Relaxed structures: MgLaPd2

Films of MgLaPd2 were cut with (10-10) or (11-20) faces. Each has the bulk's composition, and bare surfaces. Indices refer to the conventional cell of the ordered crystal (R-3m). The in-plane lattice was held at the bulk's, and all atoms relaxed.

The (10-10) surface of MgLaPd2 (R-3m), 7.8 Å film, relaxed in r2SCAN:
24
Lattice="4.5356 0 0 0 14.6688 0 0 0 19.5167" pbc="T T F"
La 2.268 4.982 6.729
Pd 2.268 8.09 6.69
Mg 2.268 12.863 6.65
Pd 2.268 0.81 6.951
Pd 0 6.667 7.62
Mg 0 1.852 7.73
La 0 9.837 7.776
Pd 0 13.403 7.907
Pd 2.268 3.013 8.793
Pd 2.268 11.568 8.958
Mg 2.268 7.495 9.188
La 2.268 0.021 9.58
La 0 4.869 9.937
Mg 0 12.064 10.328
Pd 0 7.99 10.559
Pd 0 1.876 10.723
Pd 2.268 6.156 11.609
La 2.268 9.721 11.74
Mg 2.268 3.037 11.787
Pd 2.268 12.891 11.897
Pd 0 4.08 12.566
Pd 0 11.468 12.826
La 0 14.576 12.788
Mg 0 6.696 12.866

The (10-10) surface of MgLaPd2 (R-3m), 7.8 Å film, relaxed in PBEsol:
24
Lattice="4.5149 0 0 0 14.3191 0 0 0 19.5167" pbc="T T F"
Mg 2.257 12.492 6.642
Pd 2.257 7.888 6.679
La 2.257 4.858 6.755
Pd 2.257 0.769 6.98
Pd 0 6.527 7.636
Mg 0 1.815 7.748
La 0 9.611 7.756
Pd 0 13.07 7.913
Pd 2.257 2.944 8.84
Pd 2.257 11.241 8.972
Mg 2.257 7.35 9.185
La 2.257 14.308 9.577
La 0 4.784 9.939
Mg 0 11.742 10.332
Pd 0 7.851 10.545
Pd 0 1.829 10.677
Pd 2.257 6.022 11.604
Mg 2.257 2.958 11.769
La 2.257 9.481 11.761
Pd 2.257 12.565 11.881
Pd 0 4.004 12.537
Pd 0 11.204 12.838
La 0 14.234 12.762
Mg 0 6.6 12.874

The (11-20) surface of MgLaPd2 (R-3m), 9.0 Å film, relaxed in r2SCAN:
16
Lattice="7.1646 -0.07 0 -1.3703 5.3747 0 0 0 19.7723" pbc="T T F"
Mg -0.685 2.687 6.44
Pd 4.939 0.373 6.616
La 2.897 2.652 6.616
Pd 0.855 4.932 6.616
La 0 0 8.669
Pd 5.021 2.27 8.715
Pd 0.774 3.034 8.715
Mg 3.582 -0.035 8.835
Mg -0.685 2.687 10.937
Pd 5.041 0.312 11.057
La 2.897 2.652 11.103
Pd 0.753 4.993 11.057
La 0 0 13.157
Pd 5.122 2.209 13.157
Pd 0.672 3.095 13.157
Mg 3.582 -0.035 13.333

The (11-20) surface of MgLaPd2 (R-3m), 9.0 Å film, relaxed in PBEsol:
16
Lattice="7.0683 -0.0001 0 -1.3004 5.2807 0 0 0 19.7723" pbc="T T F"
Mg -0.65 2.64 6.437
Pd 4.894 0.391 6.63
La 2.884 2.64 6.62
Pd 0.874 4.89 6.63
La 0 0 8.683
Pd 4.969 2.294 8.718
Pd 0.799 2.987 8.718
Mg 3.534 0 8.839
Mg -0.65 2.64 10.933
Pd 4.983 0.346 11.054
La 2.884 2.64 11.09
Pd 0.785 4.934 11.054
Pd 5.058 2.25 13.142
Pd 0.709 3.031 13.142
La 0 0 13.152
Mg 3.534 0 13.336
